Relaxed structures: In7P2As4Sb

In In7P2As4Sb at 4 GPa, every In atom was replaced by Al or Ga. Each began in the structure of In7P2As4Sb, and the atoms and the lattice relaxed at 4 GPa within its symmetry.

In7P2As4Sb (R3m), at 4 GPa, relaxed in TM (VASP):
{"group": "R3m", "cell": {"a": 4.214, "c": 72.447}, "sites": [["As", "3a", 0, 0, 0.428], ["As", "3a", 0, 0, 0.574], ["As", "3a", 0, 0, 0.7138], ["As", "3a", 0, 0, 0.9997], ["In", "3a", 0, 0, 0.1065], ["In", "3a", 0, 0, 0.2525], ["In", "3a", 0, 0, 0.3923], ["In", "3a", 0, 0, 0.5386], ["In", "3a", 0, 0, 0.6782], ["In", "3a", 0, 0, 0.8181], ["In", "3a", 0, 0, 0.964], ["P", "3a", 0, 0, 0.1412], ["P", "3a", 0, 0, 0.2871], ["Sb", "3a", 0, 0, 0.856]]}

Al7P2As4Sb (R3m), at 4 GPa, relaxed in r2SCAN (VASP):
{"group": "R3m", "cell": {"a": 3.956, "c": 68.034}, "sites": [["Al", "3a", 0, 0, 0.1064], ["Al", "3a", 0, 0, 0.2527], ["Al", "3a", 0, 0, 0.3923], ["Al", "3a", 0, 0, 0.5388], ["Al", "3a", 0, 0, 0.6782], ["Al", "3a", 0, 0, 0.8177], ["Al", "3a", 0, 0, 0.9641], ["As", "3a", 0, 0, 0.4278], ["As", "3a", 0, 0, 0.5743], ["As", "3a", 0, 0, 0.7138], ["As", "3a", 0, 0, 0.9997], ["P", "3a", 0, 0, 0.1408], ["P", "3a", 0, 0, 0.2871], ["Sb", "3a", 0, 0, 0.8561]]}

Al7P2As4Sb (R3m), at 4 GPa, relaxed in PBEsol (VASP):
{"group": "R3m", "cell": {"a": 3.952, "c": 68.001}, "sites": [["Al", "3a", 0, 0, 0.0359], ["Al", "3a", 0, 0, 0.1823], ["Al", "3a", 0, 0, 0.3218], ["Al", "3a", 0, 0, 0.4611], ["Al", "3a", 0, 0, 0.6077], ["Al", "3a", 0, 0, 0.7472], ["Al", "3a", 0, 0, 0.8936], ["As", "3a", 0, 0, 0.0003], ["As", "3a", 0, 0, 0.2862], ["As", "3a", 0, 0, 0.4257], ["As", "3a", 0, 0, 0.5721], ["P", "3a", 0, 0, 0.7128], ["P", "3a", 0, 0, 0.8592], ["Sb", "3a", 0, 0, 0.144]]}

Al7P2As4Sb (R3m), at 4 GPa, relaxed in TM (VASP):
{"group": "R3m", "cell": {"a": 3.938, "c": 67.807}, "sites": [["Al", "3a", 0, 0, 0.1064], ["Al", "3a", 0, 0, 0.2528], ["Al", "3a", 0, 0, 0.3923], ["Al", "3a", 0, 0, 0.5389], ["Al", "3a", 0, 0, 0.6782], ["Al", "3a", 0, 0, 0.8176], ["Al", "3a", 0, 0, 0.9641], ["As", "3a", 0, 0, 0.4278], ["As", "3a", 0, 0, 0.5743], ["As", "3a", 0, 0, 0.7138], ["As", "3a", 0, 0, 0.9997], ["P", "3a", 0, 0, 0.1408], ["P", "3a", 0, 0, 0.2872], ["Sb", "3a", 0, 0, 0.8559]]}

Ga7P2As4Sb (R3m), at 4 GPa, relaxed in r2SCAN (VASP):
{"group": "R3m", "cell": {"a": 3.944, "c": 67.782}, "sites": [["As", "3a", 0, 0, 0.0003], ["As", "3a", 0, 0, 0.2861], ["As", "3a", 0, 0, 0.4261], ["As", "3a", 0, 0, 0.5721], ["Ga", "3a", 0, 0, 0.0359], ["Ga", "3a", 0, 0, 0.1819], ["Ga", "3a", 0, 0, 0.3217], ["Ga", "3a", 0, 0, 0.4614], ["Ga", "3a", 0, 0, 0.6076], ["Ga", "3a", 0, 0, 0.7475], ["Ga", "3a", 0, 0, 0.8935], ["P", "3a", 0, 0, 0.7131], ["P", "3a", 0, 0, 0.8591], ["Sb", "3a", 0, 0, 0.1436]]}

Ga7P2As4Sb (R3m), at 4 GPa, relaxed in PBEsol (VASP):
{"group": "R3m", "cell": {"a": 3.935, "c": 67.596}, "sites": [["As", "3a", 0, 0, 0.0003], ["As", "3a", 0, 0, 0.2861], ["As", "3a", 0, 0, 0.426], ["As", "3a", 0, 0, 0.572], ["Ga", "3a", 0, 0, 0.036], ["Ga", "3a", 0, 0, 0.1821], ["Ga", "3a", 0, 0, 0.3218], ["Ga", "3a", 0, 0, 0.4614], ["Ga", "3a", 0, 0, 0.6076], ["Ga", "3a", 0, 0, 0.7474], ["Ga", "3a", 0, 0, 0.8934], ["P", "3a", 0, 0, 0.7131], ["P", "3a", 0, 0, 0.859], ["Sb", "3a", 0, 0, 0.1437]]}
